Relaxed structures: Ti2PBi

In Ti2PBi, one P atom in 8 was replaced by C, S or Te. All runs used one cell of 32 atoms, in which the atoms and the lattice relaxed.

C substituting for P in Ti2PBi (P63/mmc), 1 in 8, relaxed in r2SCAN:
{"group": "P-3m1", "cell": {"a": 7.267, "c": 12.938}, "sites": [["Bi", "2d", "1/3", "2/3", 0.7555], ["Bi", "6i", 0.166, 0.332, 0.2493], ["C", "1a", 0, 0, 0], ["P", "1b", 0, 0, 0.5], ["P", "3e", 0, 0.5, 0], ["P", "3f", 0, 0.5, 0.5], ["Ti", "2d", "1/3", "2/3", 0.0938], ["Ti", "2d", "1/3", "2/3", 0.4042], ["Ti", "6i", 0.1489, 0.2977, 0.9129], ["Ti", "6i", 0.1685, 0.337, 0.5957]]}

C substituting for P in Ti2PBi (P63/mmc), 1 in 8, relaxed in PBEsol:
{"group": "P-3m1", "cell": {"a": 7.168, "c": 12.913}, "sites": [["Bi", "2d", "1/3", "2/3", 0.757], ["Bi", "6i", 0.166, 0.3321, 0.2492], ["C", "1a", 0, 0, 0], ["P", "1b", 0, 0, 0.5], ["P", "3e", 0, 0.5, 0], ["P", "3f", 0, 0.5, 0.5], ["Ti", "2d", "1/3", "2/3", 0.0935], ["Ti", "2d", "1/3", "2/3", 0.4045], ["Ti", "6i", 0.1491, 0.2983, 0.9132], ["Ti", "6i", 0.1682, 0.3364, 0.5952]]}

S substituting for P in Ti2PBi (P63/mmc), 1 in 8, relaxed in r2SCAN:
{"group": "P-3m1", "cell": {"a": 7.346, "c": 12.843}, "sites": [["Bi", "2d", "1/3", "2/3", 0.7506], ["Bi", "6i", 0.1664, 0.3329, 0.2496], ["P", "1b", 0, 0, 0.5], ["P", "3e", 0, 0.5, 0], ["P", "3f", 0, 0.5, 0.5], ["S", "1a", 0, 0, 0], ["Ti", "2d", "1/3", "2/3", 0.0953], ["Ti", "2d", "1/3", "2/3", 0.4045], ["Ti", "6i", 0.1667, 0.3334, 0.5952], ["Ti", "6i", 0.1671, 0.3342, 0.9055]]}

S substituting for P in Ti2PBi (P63/mmc), 1 in 8, relaxed in PBEsol:
{"group": "P-3m1", "cell": {"a": 7.254, "c": 12.785}, "sites": [["Bi", "2d", "1/3", "2/3", 0.7511], ["Bi", "6i", 0.1665, 0.3331, 0.2497], ["P", "1b", 0, 0, 0.5], ["P", "3e", 0, 0.5, 0], ["P", "3f", 0, 0.5, 0.5], ["S", "1a", 0, 0, 0], ["Ti", "2d", "1/3", "2/3", 0.095], ["Ti", "2d", "1/3", "2/3", 0.4048], ["Ti", "6i", 0.1659, 0.3317, 0.906], ["Ti", "6i", 0.1668, 0.3337, 0.595]]}

Te substituting for P in Ti2PBi (P63/mmc), 1 in 8, relaxed in r2SCAN:
{"group": "P-3m1", "cell": {"a": 7.443, "c": 12.842}, "sites": [["Bi", "2d", "1/3", "2/3", 0.7401], ["Bi", "6i", 0.1667, 0.3334, 0.25], ["P", "1b", 0, 0, 0.5], ["P", "3e", 0, 0.5, 0], ["P", "3f", 0, 0.5, 0.5], ["Te", "1a", 0, 0, 0], ["Ti", "2d", "1/3", "2/3", 0.0968], ["Ti", "2d", "1/3", "2/3", 0.4056], ["Ti", "6i", 0.1642, 0.3285, 0.5941], ["Ti", "6i", 0.1834, 0.3668, 0.8987]]}

Te substituting for P in Ti2PBi (P63/mmc), 1 in 8, relaxed in PBEsol:
{"group": "P-3m1", "cell": {"a": 7.352, "c": 12.774}, "sites": [["Bi", "2d", "1/3", "2/3", 0.7397], ["Bi", "6i", 0.1665, 0.333, 0.2499], ["P", "1b", 0, 0, 0.5], ["P", "3e", 0, 0.5, 0], ["P", "3f", 0, 0.5, 0.5], ["Te", "1a", 0, 0, 0], ["Ti", "2d", "1/3", "2/3", 0.0965], ["Ti", "2d", "1/3", "2/3", 0.4059], ["Ti", "6i", 0.1643, 0.3286, 0.5938], ["Ti", "6i", 0.1833, 0.3666, 0.8989]]}
